Relaxed structures: GaAl5Sb6

One point defect at a time was put into GaAl5Sb6: Sb interstitial; Li interstitial. The perfect cell has 36 atoms. Its lattice was held, and the atoms relaxed.

A neutral Sb interstitial in GaAl5Sb6 (P3m1), 36-atom cell, spin-polarized, relaxed in r2SCAN (VASP):
37
Lattice="6.5532 3.7835 0 0 -7.567 0 0 0 -21.3799" pbc="T T T"
Ga 2.173 -3.793 -21.282
Ga 0.008 -0.006 -21.299
Ga 4.37 0.006 -21.299
Sb 6.548 -1.267 -20.469
Sb 2.189 -1.264 -20.449
Sb 4.371 2.523 -20.449
Al 0.019 -5.036 -17.846
Al 2.191 -1.254 -17.799
Al 4.381 2.521 -17.799
Sb 2.181 -6.293 -16.955
Sb 0.012 -2.535 -16.955
Sb 4.402 -2.506 -16.999
Al 4.48 -2.461 -14.369
Al 2.163 -6.257 -14.302
Al 0.033 -2.569 -14.302
Sb 2.335 -3.699 -13.493
Sb 0.016 -0.064 -13.452
Sb 4.323 0.042 -13.452
Sb 0.295 -4.877 -11.177
Al 2.498 -3.605 -10.776
Al 4.312 -0.033 -10.76
Al 6.498 3.747 -10.76
Sb 2.114 -1.185 -9.741
Sb 4.402 2.42 -9.741
Sb 5.466 -1.891 -8.896
Al 4.379 -5.014 -7.029
Al 2.218 -1.271 -7.029
Al 0.011 -5.041 -6.646
Sb 0.013 -2.456 -6.095
Sb 2.25 1.235 -6.095
Sb 4.299 -2.565 -5.914
Al 2.191 1.238 -3.429
Al 6.538 1.275 -3.429
Al 4.307 -2.561 -3.287
Sb 4.365 -0.005 -2.552
Sb 6.549 3.779 -2.552
Sb 2.124 -3.821 -2.526

A neutral Sb interstitial in GaAl5Sb6 (P3m1), 36-atom cell, spin-polarized, relaxed in PBE (VASP):
37
Lattice="6.6101 3.8164 0 0 -7.6327 0 0 0 -21.5601" pbc="T T T"
Ga 2.189 -3.827 -21.461
Ga 0.008 -0.01 -21.48
Ga 4.405 0.008 -21.48
Sb 4.408 -5.087 -20.608
Sb 2.208 -1.276 -20.608
Sb 6.602 -1.279 -20.632
Al 0.022 -5.079 -17.986
Al 2.212 -1.263 -17.935
Al 4.421 2.544 -17.935
Sb 2.202 -6.346 -17.082
Sb 0.015 -2.556 -17.082
Sb 4.442 -2.526 -17.128
Al 4.526 -2.478 -14.475
Al 2.18 -6.304 -14.405
Al 0.04 -2.596 -14.405
Sb 2.36 -3.728 -13.591
Sb 0.019 -0.064 -13.551
Sb 4.364 0.045 -13.551
Sb 0.281 -4.929 -11.332
Al 2.496 -3.65 -10.845
Al 4.332 -0.039 -10.837
Al 6.542 3.767 -10.837
Sb 2.121 -1.206 -9.818
Sb 4.425 2.436 -9.818
Sb 5.472 -1.932 -9.006
Al 4.429 -5.047 -7.09
Al 2.253 -1.278 -7.09
Al 0.023 -5.078 -6.757
Sb 0.025 -2.477 -6.162
Sb 2.276 1.256 -6.162
Sb 4.359 -2.574 -5.977
Al 2.211 1.254 -3.474
Al 6.6 1.284 -3.474
Al 4.353 -2.578 -3.325
Sb 2.149 -3.851 -2.558
Sb 0.002 -0.006 -2.584
Sb 4.405 0 -2.584

A neutral Li interstitial in GaAl5Sb6 (P3m1), 36-atom cell, relaxed in r2SCAN (VASP):
{"group": "P31m", "cell": {"a": 7.567, "c": 21.38}, "sites": [["Al", "1a", 0, 0, 0.3383], ["Al", "1a", 0, 0, 0.8337], ["Al", "2b", "1/3", "2/3", 0.3326], ["Al", "2b", "1/3", "2/3", 0.8345], ["Al", "3c", 0, 0.3361, 0.5006], ["Al", "3c", 0, 0.6524, 0.1644], ["Al", "3c", 0, 0.6667, 0.6674], ["Ga", "3c", 0, 0.3322, 0.9977], ["Li", "1a", 0, 0, 0.2096], ["Sb", "1a", 0, 0, 0.4617], ["Sb", "1a", 0, 0, 0.9586], ["Sb", "2b", "1/3", "2/3", 0.4577], ["Sb", "2b", "1/3", "2/3", 0.9598], ["Sb", "3c", 0, 0.3212, 0.1233], ["Sb", "3c", 0, 0.3337, 0.6255], ["Sb", "3c", 0, 0.6663, 0.7925], ["Sb", "3c", 0, 0.6682, 0.2909]]}

A neutral Li interstitial in GaAl5Sb6 (P3m1), 36-atom cell, relaxed in PBE (VASP):
{"group": "P31m", "cell": {"a": 7.633, "c": 21.56}, "sites": [["Al", "1a", 0, 0, 0.3385], ["Al", "1a", 0, 0, 0.8329], ["Al", "2b", "1/3", "2/3", 0.3324], ["Al", "2b", "1/3", "2/3", 0.8343], ["Al", "3c", 0, 0.3363, 0.5005], ["Al", "3c", 0, 0.6521, 0.1646], ["Al", "3c", 0, 0.6666, 0.6672], ["Ga", "3c", 0, 0.3315, 0.998], ["Li", "1a", 0, 0, 0.2093], ["Sb", "1a", 0, 0, 0.462], ["Sb", "1a", 0, 0, 0.9577], ["Sb", "2b", "1/3", "2/3", 0.4577], ["Sb", "2b", "1/3", "2/3", 0.9596], ["Sb", "3c", 0, 0.3199, 0.1239], ["Sb", "3c", 0, 0.3337, 0.6255], ["Sb", "3c", 0, 0.6659, 0.7923], ["Sb", "3c", 0, 0.6689, 0.2912]]}
